Relaxed structures: BaMnPF

In BaMnPF, every Mn atom was replaced by Ni or Cu. Each began in the structure of BaMnPF, and the atoms and the lattice relaxed within its symmetry.

BaMnPF (P4/nmm), spin-polarized, relaxed in PBEsol (our DFT code):
{"group": "P4/nmm", "origin": 2, "cell": {"a": 3.926, "c": 9.412}, "sites": [["Ba", "2c", 0.25, 0.25, 0.6761], ["F", "2b", 0.25, 0.75, 0.5], ["Mn", "2a", 0.25, 0.75, 0], ["P", "2c", 0.25, 0.25, 0.1189]]}

BaMnPF (P4/nmm), spin-polarized, relaxed in optPBE-vdW (VASP):
{"group": "P4/nmm", "origin": 2, "cell": {"a": 3.994, "c": 9.553}, "sites": [["Ba", "2c", 0.25, 0.25, 0.6765], ["F", "2b", 0.25, 0.75, 0.5], ["Mn", "2a", 0.25, 0.75, 0], ["P", "2c", 0.25, 0.25, 0.1207]]}

BaMnPF (P4/nmm), spin-polarized, relaxed in HISS (our DFT code):
{"group": "P4/nmm", "origin": 2, "cell": {"a": 4.289, "c": 9.477}, "sites": [["Ba", "2c", 0.25, 0.25, 0.6615], ["F", "2b", 0.25, 0.75, 0.5], ["Mn", "2a", 0.25, 0.75, 0], ["P", "2c", 0.25, 0.25, 0.1512]]}

BaMnPF (P4/nmm), spin-polarized, relaxed in HSE06 (our DFT code):
{"group": "P4/nmm", "origin": 2, "cell": {"a": 4.291, "c": 9.47}, "sites": [["Ba", "2c", 0.25, 0.25, 0.6624], ["F", "2b", 0.25, 0.75, 0.5], ["Mn", "2a", 0.25, 0.75, 0], ["P", "2c", 0.25, 0.25, 0.1505]]}

BaMnPF (P4/nmm), spin-polarized, relaxed in WC (SIESTA):
{"group": "P4/nmm", "origin": 2, "cell": {"a": 3.951, "c": 9.372}, "sites": [["Ba", "2c", 0.25, 0.25, 0.6765], ["F", "2b", 0.25, 0.75, 0.5], ["Mn", "2a", 0.25, 0.75, 0], ["P", "2c", 0.25, 0.25, 0.1216]]}

BaNiPF (P4/nmm), relaxed in PBEsol (our DFT code):
{"group": "P4/nmm", "origin": 2, "cell": {"a": 4.023, "c": 8.964}, "sites": [["Ba", "2c", 0.25, 0.25, 0.6807], ["F", "2b", 0.25, 0.75, 0.5], ["Ni", "2a", 0.25, 0.75, 0], ["P", "2c", 0.25, 0.25, 0.1114]]}

BaNiPF (P4/nmm), relaxed in optPBE-vdW (VASP):
{"group": "P4/nmm", "origin": 2, "cell": {"a": 4.121, "c": 9.027}, "sites": [["Ba", "2c", 0.25, 0.25, 0.6811], ["F", "2b", 0.25, 0.75, 0.5], ["Ni", "2a", 0.25, 0.75, 0], ["P", "2c", 0.25, 0.25, 0.112]]}

BaNiPF (P4/nmm), relaxed in r2SCAN+rVV10 (our DFT code):
{"group": "P4/nmm", "origin": 2, "cell": {"a": 4.042, "c": 9.029}, "sites": [["Ba", "2c", 0.25, 0.25, 0.6805], ["F", "2b", 0.25, 0.75, 0.5], ["Ni", "2a", 0.25, 0.75, 0], ["P", "2c", 0.25, 0.25, 0.1103]]}

BaNiPF (P4/nmm), relaxed in HISS (our DFT code):
{"group": "P4/nmm", "origin": 2, "cell": {"a": 4.157, "c": 8.74}, "sites": [["Ba", "2c", 0.25, 0.25, 0.6816], ["F", "2b", 0.25, 0.75, 0.5], ["Ni", "2a", 0.25, 0.75, 0], ["P", "2c", 0.25, 0.25, 0.0938]]}

BaNiPF (P4/nmm), relaxed in HSE06 (our DFT code):
{"group": "P4/nmm", "origin": 2, "cell": {"a": 4.148, "c": 8.812}, "sites": [["Ba", "2c", 0.25, 0.25, 0.6814], ["F", "2b", 0.25, 0.75, 0.5], ["Ni", "2a", 0.25, 0.75, 0], ["P", "2c", 0.25, 0.25, 0.098]]}

BaNiPF (P4/nmm), relaxed in WC (SIESTA):
{"group": "P4/nmm", "origin": 2, "cell": {"a": 4.047, "c": 8.905}, "sites": [["Ba", "2c", 0.25, 0.25, 0.6813], ["F", "2b", 0.25, 0.75, 0.5], ["Ni", "2a", 0.25, 0.75, 0], ["P", "2c", 0.25, 0.25, 0.1136]]}

BaCuPF (P4/nmm), relaxed in PBEsol (our DFT code):
{"group": "P4/nmm", "origin": 2, "cell": {"a": 4.094, "c": 8.911}, "sites": [["Ba", "2c", 0.25, 0.25, 0.6788], ["Cu", "2a", 0.25, 0.75, 0], ["F", "2b", 0.25, 0.75, 0.5], ["P", "2c", 0.25, 0.25, 0.1273]]}

BaCuPF (P4/nmm), relaxed in optPBE-vdW (VASP):
{"group": "P4/nmm", "origin": 2, "cell": {"a": 4.194, "c": 9.018}, "sites": [["Ba", "2c", 0.25, 0.25, 0.6784], ["Cu", "2a", 0.25, 0.75, 0], ["F", "2b", 0.25, 0.75, 0.5], ["P", "2c", 0.25, 0.25, 0.1292]]}

BaCuPF (P4/nmm), relaxed in r2SCAN+rVV10 (our DFT code):
{"group": "P4/nmm", "origin": 2, "cell": {"a": 4.116, "c": 8.991}, "sites": [["Ba", "2c", 0.25, 0.25, 0.6781], ["Cu", "2a", 0.25, 0.75, 0], ["F", "2b", 0.25, 0.75, 0.5], ["P", "2c", 0.25, 0.25, 0.1268]]}

BaCuPF (P4/nmm), relaxed in HISS (our DFT code):
{"group": "P4/nmm", "origin": 2, "cell": {"a": 4.159, "c": 8.939}, "sites": [["Ba", "2c", 0.25, 0.25, 0.6782], ["Cu", "2a", 0.25, 0.75, 0], ["F", "2b", 0.25, 0.75, 0.5], ["P", "2c", 0.25, 0.25, 0.1246]]}

BaCuPF (P4/nmm), relaxed in HSE06 (our DFT code):
{"group": "P4/nmm", "origin": 2, "cell": {"a": 4.172, "c": 8.954}, "sites": [["Ba", "2c", 0.25, 0.25, 0.6781], ["Cu", "2a", 0.25, 0.75, 0], ["F", "2b", 0.25, 0.75, 0.5], ["P", "2c", 0.25, 0.25, 0.1253]]}

BaCuPF (P4/nmm), relaxed in WC (SIESTA):
{"group": "P4/nmm", "origin": 2, "cell": {"a": 4.125, "c": 8.873}, "sites": [["Ba", "2c", 0.25, 0.25, 0.679], ["Cu", "2a", 0.25, 0.75, 0], ["F", "2b", 0.25, 0.75, 0.5], ["P", "2c", 0.25, 0.25, 0.1296]]}

BaCuPF (P4/nmm), held on the lattice of BaMnPF, relaxed in r2SCAN (our DFT code):
{"group": "P4/nmm", "origin": 2, "cell": {"a": 4.255, "c": 9.457}, "sites": [["Ba", "2c", 0.25, 0.25, 0.6747], ["Cu", "2a", 0.25, 0.75, 0], ["F", "2b", 0.25, 0.75, 0.5], ["P", "2c", 0.25, 0.25, 0.1197]]}

BaCuPF (P4/nmm), held on the lattice of BaMnPF, relaxed in PBEsol (our DFT code):
{"group": "P4/nmm", "origin": 2, "cell": {"a": 3.925, "c": 9.416}, "sites": [["Ba", "2c", 0.25, 0.25, 0.6772], ["Cu", "2a", 0.25, 0.75, 0], ["F", "2b", 0.25, 0.75, 0.5], ["P", "2c", 0.25, 0.25, 0.131]]}

BaCuPF (P4/nmm), held on the lattice of BaMnPF, relaxed in optPBE-vdW (VASP):
{"group": "P4/nmm", "origin": 2, "cell": {"a": 3.994, "c": 9.551}, "sites": [["Ba", "2c", 0.25, 0.25, 0.677], ["Cu", "2a", 0.25, 0.75, 0], ["F", "2b", 0.25, 0.75, 0.5], ["P", "2c", 0.25, 0.25, 0.1331]]}

BaCuPF (P4/nmm), held on the lattice of BaMnPF, relaxed in r2SCAN+rVV10 (our DFT code):
{"group": "P4/nmm", "origin": 2, "cell": {"a": 4.228, "c": 9.39}, "sites": [["Ba", "2c", 0.25, 0.25, 0.675], ["Cu", "2a", 0.25, 0.75, 0], ["F", "2b", 0.25, 0.75, 0.5], ["P", "2c", 0.25, 0.25, 0.1212]]}

BaCuPF (P4/nmm), held on the lattice of BaMnPF, relaxed in HISS (our DFT code):
{"group": "P4/nmm", "origin": 2, "cell": {"a": 4.288, "c": 9.478}, "sites": [["Ba", "2c", 0.25, 0.25, 0.674], ["Cu", "2a", 0.25, 0.75, 0], ["F", "2b", 0.25, 0.75, 0.5], ["P", "2c", 0.25, 0.25, 0.1185]]}

BaCuPF (P4/nmm), held on the lattice of BaMnPF, relaxed in HSE06 (our DFT code):
{"group": "P4/nmm", "origin": 2, "cell": {"a": 4.29, "c": 9.47}, "sites": [["Ba", "2c", 0.25, 0.25, 0.6744], ["Cu", "2a", 0.25, 0.75, 0], ["F", "2b", 0.25, 0.75, 0.5], ["P", "2c", 0.25, 0.25, 0.1193]]}

BaCuPF (P4/nmm), held on the lattice of BaMnPF, relaxed in WC (SIESTA):
{"group": "P4/nmm", "origin": 2, "cell": {"a": 3.951, "c": 9.371}, "sites": [["Ba", "2c", 0.25, 0.25, 0.6778], ["Cu", "2a", 0.25, 0.75, 0], ["F", "2b", 0.25, 0.75, 0.5], ["P", "2c", 0.25, 0.25, 0.133]]}
